Relaxed structures: Ca2Au5Al2

Biaxial strain was applied to Ca2Au5Al2 in the (100) plane. Positive strain is tensile. Indices refer to the conventional cell of the ordered crystal (P4/mmm). The atoms and the rest of the lattice relaxed, so that the only stress is the imposed one.

Ca2Au5Al2 (P4/mmm), unstable to distortion according to a learned potential, relaxed in r2SCAN (VASP):
{"group": "P4/mmm", "cell": {"a": 4.605, "c": 8.628}, "sites": [["Al", "2h", 0.5, 0.5, 0.3472], ["Au", "1c", 0.5, 0.5, 0], ["Au", "4i", 0, 0.5, 0.2273], ["Ca", "1a", 0, 0, 0], ["Ca", "1b", 0, 0, 0.5]]}

Ca2Au5Al2 (P4/mmm), unstable to distortion according to a learned potential, relaxed in SG4 (VASP):
{"group": "P4/mmm", "cell": {"a": 4.538, "c": 8.636}, "sites": [["Al", "2h", 0.5, 0.5, 0.3493], ["Au", "1c", 0.5, 0.5, 0], ["Au", "4i", 0, 0.5, 0.2235], ["Ca", "1a", 0, 0, 0], ["Ca", "1b", 0, 0, 0.5]]}

Ca2Au5Al2 (P4/mmm), unstable to distortion according to a learned potential, relaxed in BLYP (SIESTA):
{"group": "P4/mmm", "cell": {"a": 4.822, "c": 8.677}, "sites": [["Al", "2h", 0.5, 0.5, 0.3451], ["Au", "1c", 0.5, 0.5, 0], ["Au", "4i", 0, 0.5, 0.236], ["Ca", "1a", 0, 0, 0], ["Ca", "1b", 0, 0, 0.5]]}

Ca2Au5Al2 (P4/mmm), -1% biaxial strain in the (100) plane, relaxed in r2SCAN (VASP):
{"group": "Pmmm", "cell": {"a": 4.559, "b": 4.654, "c": 8.54}, "sites": [["Al", "2t", 0.5, 0.5, 0.347], ["Au", "1f", 0.5, 0.5, 0], ["Au", "2r", 0, 0.5, 0.2242], ["Au", "2s", 0.5, 0, 0.2304], ["Ca", "1a", 0, 0, 0], ["Ca", "1c", 0, 0, 0.5]]}

Ca2Au5Al2 (P4/mmm), -1% biaxial strain in the (100) plane, relaxed in PBEsol (VASP):
{"group": "Pmmm", "cell": {"a": 4.511, "b": 4.609, "c": 8.508}, "sites": [["Al", "2t", 0.5, 0.5, 0.3481], ["Au", "1f", 0.5, 0.5, 0], ["Au", "2r", 0, 0.5, 0.2208], ["Au", "2s", 0.5, 0, 0.2279], ["Ca", "1a", 0, 0, 0], ["Ca", "1c", 0, 0, 0.5]]}

Ca2Au5Al2 (P4/mmm), -1% biaxial strain in the (100) plane, relaxed in SG4 (VASP):
{"group": "Pmmm", "cell": {"a": 4.493, "b": 4.593, "c": 8.55}, "sites": [["Al", "2t", 0.5, 0.5, 0.3489], ["Au", "1f", 0.5, 0.5, 0], ["Au", "2r", 0, 0.5, 0.2197], ["Au", "2s", 0.5, 0, 0.2271], ["Ca", "1a", 0, 0, 0], ["Ca", "1c", 0, 0, 0.5]]}

Ca2Au5Al2 (P4/mmm), -1% biaxial strain in the (100) plane, relaxed in BLYP (SIESTA):
{"group": "Pmmm", "cell": {"a": 4.774, "b": 4.903, "c": 8.59}, "sites": [["Al", "2t", 0.5, 0.5, 0.3439], ["Au", "1f", 0.5, 0.5, 0], ["Au", "2r", 0, 0.5, 0.2301], ["Au", "2s", 0.5, 0, 0.2426], ["Ca", "1a", 0, 0, 0], ["Ca", "1c", 0, 0, 0.5]]}

Ca2Au5Al2 (P4/mmm), -0.5% biaxial strain in the (100) plane, relaxed in r2SCAN (VASP):
{"group": "Pmmm", "cell": {"a": 4.582, "b": 4.629, "c": 8.583}, "sites": [["Al", "2t", 0.5, 0.5, 0.347], ["Au", "1f", 0.5, 0.5, 0], ["Au", "2r", 0, 0.5, 0.2258], ["Au", "2s", 0.5, 0, 0.2287], ["Ca", "1a", 0, 0, 0], ["Ca", "1c", 0, 0, 0.5]]}

Ca2Au5Al2 (P4/mmm), -0.5% biaxial strain in the (100) plane, relaxed in PBEsol (VASP):
{"group": "Pmmm", "cell": {"a": 4.533, "b": 4.583, "c": 8.551}, "sites": [["Al", "2t", 0.5, 0.5, 0.3481], ["Au", "1f", 0.5, 0.5, 0], ["Au", "2r", 0, 0.5, 0.2226], ["Au", "2s", 0.5, 0, 0.2262], ["Ca", "1a", 0, 0, 0], ["Ca", "1c", 0, 0, 0.5]]}

Ca2Au5Al2 (P4/mmm), -0.5% biaxial strain in the (100) plane, relaxed in SG4 (VASP):
{"group": "Pmmm", "cell": {"a": 4.516, "b": 4.568, "c": 8.594}, "sites": [["Al", "2t", 0.5, 0.5, 0.349], ["Au", "1f", 0.5, 0.5, 0], ["Au", "2r", 0, 0.5, 0.2215], ["Au", "2s", 0.5, 0, 0.2254], ["Ca", "1a", 0, 0, 0], ["Ca", "1c", 0, 0, 0.5]]}

Ca2Au5Al2 (P4/mmm), -0.5% biaxial strain in the (100) plane, relaxed in BLYP (SIESTA):
{"group": "Pmmm", "cell": {"a": 4.798, "b": 4.869, "c": 8.633}, "sites": [["Al", "2t", 0.5, 0.5, 0.3442], ["Au", "1f", 0.5, 0.5, 0], ["Au", "2r", 0, 0.5, 0.2328], ["Au", "2s", 0.5, 0, 0.2402], ["Ca", "1a", 0, 0, 0], ["Ca", "1c", 0, 0, 0.5]]}

Ca2Au5Al2 (P4/mmm), +0.5% biaxial strain in the (100) plane, relaxed in r2SCAN (VASP):
{"group": "Pmmm", "cell": {"a": 4.579, "b": 4.628, "c": 8.669}, "sites": [["Al", "2t", 0.5, 0.5, 0.3475], ["Au", "1f", 0.5, 0.5, 0], ["Au", "2r", 0, 0.5, 0.2257], ["Au", "2s", 0.5, 0, 0.229], ["Ca", "1a", 0, 0, 0], ["Ca", "1c", 0, 0, 0.5]]}

Ca2Au5Al2 (P4/mmm), +0.5% biaxial strain in the (100) plane, relaxed in PBEsol (VASP):
{"group": "Pmmm", "cell": {"a": 4.525, "b": 4.579, "c": 8.637}, "sites": [["Al", "2t", 0.5, 0.5, 0.3487], ["Au", "1f", 0.5, 0.5, 0], ["Au", "2r", 0, 0.5, 0.2222], ["Au", "2s", 0.5, 0, 0.2265], ["Ca", "1a", 0, 0, 0], ["Ca", "1c", 0, 0, 0.5]]}

Ca2Au5Al2 (P4/mmm), +0.5% biaxial strain in the (100) plane, relaxed in SG4 (VASP):
{"group": "Pmmm", "cell": {"a": 4.505, "b": 4.561, "c": 8.68}, "sites": [["Al", "2t", 0.5, 0.5, 0.3497], ["Au", "1f", 0.5, 0.5, 0], ["Au", "2r", 0, 0.5, 0.221], ["Au", "2s", 0.5, 0, 0.2256], ["Ca", "1a", 0, 0, 0], ["Ca", "1c", 0, 0, 0.5]]}

Ca2Au5Al2 (P4/mmm), +0.5% biaxial strain in the (100) plane, relaxed in BLYP (SIESTA):
{"group": "Pmmm", "cell": {"a": 4.781, "b": 4.846, "c": 8.72}, "sites": [["Al", "2t", 0.5, 0.5, 0.3458], ["Au", "1f", 0.5, 0.5, 0], ["Au", "2r", 0, 0.5, 0.2326], ["Au", "2s", 0.5, 0, 0.2396], ["Ca", "1a", 0, 0, 0], ["Ca", "1c", 0, 0, 0.5]]}

Ca2Au5Al2 (P4/mmm), +1% biaxial strain in the (100) plane, relaxed in r2SCAN (VASP):
{"group": "Pmmm", "cell": {"a": 4.549, "b": 4.651, "c": 8.712}, "sites": [["Al", "2t", 0.5, 0.5, 0.348], ["Au", "1f", 0.5, 0.5, 0], ["Au", "2r", 0, 0.5, 0.2237], ["Au", "2s", 0.5, 0, 0.2311], ["Ca", "1a", 0, 0, 0], ["Ca", "1c", 0, 0, 0.5]]}

Ca2Au5Al2 (P4/mmm), +1% biaxial strain in the (100) plane, relaxed in PBEsol (VASP):
{"group": "Pmmm", "cell": {"a": 4.49, "b": 4.602, "c": 8.68}, "sites": [["Al", "2t", 0.5, 0.5, 0.3493], ["Au", "1f", 0.5, 0.5, 0], ["Au", "2r", 0, 0.5, 0.2196], ["Au", "2s", 0.5, 0, 0.2287], ["Ca", "1a", 0, 0, 0], ["Ca", "1c", 0, 0, 0.5]]}

Ca2Au5Al2 (P4/mmm), +1% biaxial strain in the (100) plane, relaxed in SG4 (VASP):
{"group": "Pmmm", "cell": {"a": 4.471, "b": 4.584, "c": 8.723}, "sites": [["Al", "2t", 0.5, 0.5, 0.3502], ["Au", "1f", 0.5, 0.5, 0], ["Au", "2r", 0, 0.5, 0.2186], ["Au", "2s", 0.5, 0, 0.2277], ["Ca", "1a", 0, 0, 0], ["Ca", "1c", 0, 0, 0.5]]}

Ca2Au5Al2 (P4/mmm), +1% biaxial strain in the (100) plane, relaxed in BLYP (SIESTA):
{"group": "Pmmm", "cell": {"a": 4.748, "b": 4.87, "c": 8.763}, "sites": [["Al", "2t", 0.5, 0.5, 0.3462], ["Au", "1f", 0.5, 0.5, 0], ["Au", "2r", 0, 0.5, 0.23], ["Au", "2s", 0.5, 0, 0.2422], ["Ca", "1a", 0, 0, 0], ["Ca", "1c", 0, 0, 0.5]]}

Ca2Au5Al2 (P4/mmm), +1% biaxial strain in the (100) plane, other dimensions held, relaxed in r2SCAN (VASP):
{"group": "Pmmm", "cell": {"a": 4.605, "b": 4.651, "c": 8.712}, "sites": [["Al", "2t", 0.5, 0.5, 0.3466], ["Au", "1f", 0.5, 0.5, 0], ["Au", "2r", 0, 0.5, 0.226], ["Au", "2s", 0.5, 0, 0.2292], ["Ca", "1a", 0, 0, 0], ["Ca", "1c", 0, 0, 0.5]]}

Ca2Au5Al2 (P4/mmm), +1% biaxial strain in the (100) plane, other dimensions held, relaxed in PBEsol (VASP):
{"group": "Pmmm", "cell": {"a": 4.556, "b": 4.602, "c": 8.68}, "sites": [["Al", "2t", 0.5, 0.5, 0.3477], ["Au", "1f", 0.5, 0.5, 0], ["Au", "2r", 0, 0.5, 0.2228], ["Au", "2s", 0.5, 0, 0.2263], ["Ca", "1a", 0, 0, 0], ["Ca", "1c", 0, 0, 0.5]]}

Ca2Au5Al2 (P4/mmm), +1% biaxial strain in the (100) plane, other dimensions held, relaxed in SG4 (VASP):
{"group": "Pmmm", "cell": {"a": 4.538, "b": 4.584, "c": 8.723}, "sites": [["Al", "2t", 0.5, 0.5, 0.3486], ["Au", "1f", 0.5, 0.5, 0], ["Au", "2r", 0, 0.5, 0.2217], ["Au", "2s", 0.5, 0, 0.2254], ["Ca", "1a", 0, 0, 0], ["Ca", "1c", 0, 0, 0.5]]}

Ca2Au5Al2 (P4/mmm), +1% biaxial strain in the (100) plane, other dimensions held, relaxed in BLYP (SIESTA):
{"group": "Pmmm", "cell": {"a": 4.822, "b": 4.87, "c": 8.763}, "sites": [["Al", "2t", 0.5, 0.5, 0.3445], ["Au", "1f", 0.5, 0.5, 0], ["Au", "2r", 0, 0.5, 0.2343], ["Au", "2s", 0.5, 0, 0.2398], ["Ca", "1a", 0, 0, 0], ["Ca", "1c", 0, 0, 0.5]]}
